Computed properties of Y3InAlN5 (Imm2)

This crystal was derived from Sc3InAlN5 (Imm2; itself made from ScN by substitution) by replacing Sc by Y.

r2SCAN: meta-GGA DFT (VASP), gave the structure
HSE06: hybrid DFT (VASP), at the r2SCAN geometry
PBEsol: plane-wave DFT (VASP), relaxed for itself
SevenNet-l3i5: machine-learned potential, relaxed for itself

Computing times, on virtual CPUs of a shared Intel Xeon server
Method | k-points | One run
r2SCAN (VASP) | 7×7×7 | not given
r2SCAN (GPAW) | 7×7×7 | 27 min on 6 CPUs
PBEsol (VASP) | 7×7×7 | not given
HSE06 (VASP) | 4×4×4 | not given
SevenNet-l3i5 | n/a | under 1 s on 1 CPU
One run is the wall time to compute the 10-atom cell from scratch, at fixed geometry with those k-points, plus any analysis of its bands, orbitals and charges, which differs between methods.

A machine-learned potential finds that this structure, once disturbed, distorts and gains at least 38 meV per atom.

Property | r2SCAN | HSE06 | PBEsol | SevenNet-l3i5
Band gap (eV) | 1.36 | 1.98 | 0.82 | n/a
Formation energy (eV/atom) | −1.308 | n/a | −1.207 | −1.063
Volume per atom (Å³) | 13.19 | n/a | 12.97 | 13.40
Harmonic-mean electron mass (m_e) | 0.359 | n/a | 0.314 | n/a
Harmonic-mean hole mass (m_e) | 0.52 | n/a | 0.50 | n/a

In r2SCAN the gap is indirect; the valence edge is mainly N p; the conduction edge is mainly Y d.

At 0 K, SevenNet-l3i5 finds it unstable, with imaginary vibration at the zone centre (down to 296i cm⁻¹).

Orthorhombic, Imm2 (No. 44), with a = 3.317 Å, b = 4.780 Å, c = 16.633 Å
N 2b (0, 1/2, 0.2002), 2b (1/2, 0, 0.2842), 2b (0, 1/2, 0.4014), 2b (1/2, 0, 0.4977), 2b (1/2, 0, 0.1109)
Al 2a (0, 0, 0.2005)
Y 2a (0, 0, 0.0025), 2a (0, 0, 0.6050), 2a (0, 0, 0.7986)
In 2a (0, 0, 0.3990)

Y has 6 N at 2.29 to 2.45 Å; Al has 6 N at 2.17 to 2.39 Å; In has 6 N at 2.33 to 2.53 Å.